Computed properties of Ba5Mg (P-62m)

Ba5Mg was derived from Ca5Mg (P-62m) by replacing Ca by Ba.

How was it computed?
Our DFT code relaxed the cell in PBEsol, with our DFT code's soft PAW datasets, plane waves to 420 eV, Gaussian smearing of 0.1 eV.

Computing times, on virtual CPUs of a shared Intel Xeon server
Method | k-points | One run
PBEsol (our DFT code) | 6×6×6 | 88 s on 1 CPU
r2SCAN (our DFT code) | 6×6×6 | 2.2 min on 1 CPU
mBEEF (VASP) | 6×6×6 | not given
HSE06 (our DFT code) | 5×5×5 | 2.1 min on 4 CPUs
HISS+SOC (our DFT code) | 5×5×5 | 5.2 min on 12 CPUs
One run is the wall time to compute the 6-atom cell from scratch, at fixed geometry with those k-points, plus any analysis of its bands, orbitals and charges, which differs between methods.

The plasma energy is the unscreened one, from the bands' slopes on the Fermi surface, which was sampled on a fine grid of its own, and not on the k-mesh. It is not the plasmon's energy, which is shifted by transitions between bands. Among metals that have been measured, Drude fits to optical data mostly come within 10% of such values for simple and noble metals. They are up to about 40% lower for transition metals and their compounds, and lower still for strongly correlated ones. The mean over directions is a root mean square. The product ρλ of resistivity and mean free path follows from the Fermi surface alone, which was sampled on a fine grid of its own, and not on the k-mesh. It assumes one mean free path λ for all electrons, and gives neither ρ nor λ by itself. The smaller it is, the less resistivity a thin film's or wire's surfaces add. As a guide to real films it is rough: among metals that have been measured, fits to resistivity against thickness match it for some, and are larger for most, at times tenfold. The mean over directions is a harmonic one.

What does the calculation predict?
Property | PBEsol
Formation energy (eV/atom) | 0.040
Volume per atom (Å³) | 49.10
Drude plasma energy (mean over directions), in eV | 2.11
Resistivity times mean free path, ρλ (mean over directions), in 10⁻¹⁶ Ω m² | 29.7

It has no band gap in PBEsol, and the states at the Fermi level are mainly Ba d and Ba s. It has none in HSE06 or HISS+SOC either. mBEEF in the program VASP disagrees on the volume per atom, giving 56.41 Å³. The machine-learned potential MACE-MPA-0 disagrees on the volume per atom, giving 55.66 Å³.

What is known of its stability?
At 0 K, PBEsol finds an imaginary vibration in a supercell of 216 atoms, which may only come from too few k-points. In PBEsol it is unstable against its elements.

Where are the atoms?
The crystal is hexagonal (P-62m). Its primitive cell in fractional coordinates:
a, b, c = 7.169, 7.169, 6.619 Å; α, β, γ = 90°, 90°, 120°
Mg 0 0 0
Ba 0.6667 0.3333 0
Ba 0.3333 0.6667 0
Ba 0 0.6834 0.5
Ba 0.6834 0 0.5
Ba 0.3166 0.3166 0.5